Relaxed structures: ZnCO3

In ZnCO3, one Zn atom in 6 was replaced by Sb or Au. All runs used one cell of 30 atoms, in which the atoms and the lattice relaxed.

Sb substituting for Zn in ZnCO3 (R-3c), 1 in 6, spin-polarized, relaxed in PBE (VASP):
{"group": "P-1", "cell": {"a": 5.935, "b": 7.847, "c": 8.249, "alpha": 110.44, "beta": 102.93, "gamma": 107.8}, "sites": [["C", "2i", 0.1542, 0.9448, 0.3483], ["C", "2i", 0.1649, 0.4155, 0.3417], ["C", "2i", 0.4988, 0.7532, 0.9944], ["O", "2i", 0.0285, 0.8798, 0.1758], ["O", "2i", 0.0314, 0.7557, 0.7542], ["O", "2i", 0.0757, 0.8354, 0.4309], ["O", "2i", 0.254, 0.5064, 0.5214], ["O", "2i", 0.2744, 0.4998, 0.2512], ["O", "2i", 0.3392, 0.5619, 0.8995], ["O", "2i", 0.3607, 0.113, 0.4421], ["O", "2i", 0.4082, 0.1523, 0.0932], ["O", "2i", 0.4466, 0.1609, 0.8281], ["Sb", "1c", 0, 0.5, 0], ["Zn", "1a", 0, 0, 0], ["Zn", "2i", 0.3318, 0.3364, 0.6626], ["Zn", "2i", 0.3394, 0.8396, 0.6658]]}

Au substituting for Zn in ZnCO3 (R-3c), 1 in 6, spin-polarized, relaxed in PBE (VASP):
{"group": "P-1", "cell": {"a": 5.812, "b": 7.703, "c": 8.173, "alpha": 109.88, "beta": 103.58, "gamma": 106.18}, "sites": [["Au", "1c", 0, 0.5, 0], ["C", "2i", 0.162, 0.4163, 0.3381], ["C", "2i", 0.1625, 0.9391, 0.3446], ["C", "2i", 0.4952, 0.75, 0.9969], ["O", "2i", 0.026, 0.7574, 0.7553], ["O", "2i", 0.0495, 0.8684, 0.1683], ["O", "2i", 0.0777, 0.8357, 0.4317], ["O", "2i", 0.2563, 0.5038, 0.5187], ["O", "2i", 0.2633, 0.5092, 0.2482], ["O", "2i", 0.3256, 0.5638, 0.9026], ["O", "2i", 0.3606, 0.1106, 0.4391], ["O", "2i", 0.4123, 0.158, 0.094], ["O", "2i", 0.4347, 0.1633, 0.8235], ["Zn", "1a", 0, 0, 0], ["Zn", "2i", 0.332, 0.3306, 0.6671], ["Zn", "2i", 0.3362, 0.8344, 0.6635]]}
